Computed properties of V3SbRh12 (Im-3m)

V3SbRh12 was built from VRh3 (Pm-3m) by replacing 25% of the V by Sb in an ordered pattern.

Method
r2SCAN: meta-GGA DFT (VASP), gave the structure
PBEsol: plane-wave DFT (GPAW), relaxed for itself
PET-OMAD-S: machine-learned potential, relaxed for itself

Computing times, on virtual CPUs of a shared Intel Xeon server
Method | k-points | One run
r2SCAN (VASP) | 7×7×7 | not given
r2SCAN (GPAW) | 7×7×7 | 21 min on 8 CPUs
PBEsol (GPAW) | 7×7×7 | 2.4 min on 8 CPUs
OFR2 (VASP) | 7×7×7 | not given
PET-OMAD-S | n/a | under 1 s on 1 CPU
PBEsol+DMFT (w2dynamics) | 8×8×8 | not given
One run is the wall time to compute the 16-atom cell from scratch, at fixed geometry with those k-points, plus any analysis of its bands, orbitals and charges, which differs between methods. DMFT's k-points and times are for primitive cells, which can have fewer atoms, and one run covers its bands and all the iterations of its loop.

The density of states is a broadened average over interpolated bands, and can be 20% or more from the value at the Fermi level itself.

Properties
Formation energy (eV/atom): r2SCAN gives −0.376, PBEsol gives −0.357, PET-OMAD-S gives −0.372
Volume per atom (Å³): r2SCAN gives 13.90, PBEsol gives 13.76, PET-OMAD-S gives 13.62
Bulk modulus (GPa): PET-OMAD-S gives 248
Density of states within 0.4 eV of E_F (states/eV per atom): r2SCAN gives 0.71, PBEsol gives 0.78

It has no band gap in r2SCAN, and the states at the Fermi level are mainly Rh d. Dynamical mean-field theory (PBEsol+DMFT in w2dynamics; U = 4.5 eV and J = 0.67 eV on Rh d; U = 4.9 eV and J = 0.64 eV on V d; a static U of 2 eV on Sb p) describes the paramagnet at 600 K. Such results depend on U and J, and some true Mott insulators stay metals. The paramagnet is a Fermi liquid. It has a mass enhancement of 1.2 and no large unscreened d moment.

Stability
At 0 K, PET-OMAD-S finds no imaginary vibration at the zone centre. Its r2SCAN energy of mixing from VRh3 and SbRh3 in the Pm-3m structure is +5 meV/atom.

Structure
The crystal is cubic (Im-3m). Its primitive cell in POSCAR format:
V3SbRh12
1.0
3.8167 3.8167 3.8167
-3.8167 3.8167 -3.8167
-3.8167 -3.8167 3.8167
Sb V Rh
1 3 12
Direct
0 0 0
0 0.5 0.5
0.5 0 0.5
0.5 0.5 0
0.5105 0.2552 0.2552
0.4895 0.7448 0.7448
0 0.2552 0.7448
0 0.7448 0.2552
0.2552 0.7448 0
0.2552 0.2552 0.5105
0.7448 0.7448 0.4895
0.7448 0.2552 0
0.2552 0 0.7448
0.2552 0.5105 0.2552
0.7448 0 0.2552
0.7448 0.4895 0.7448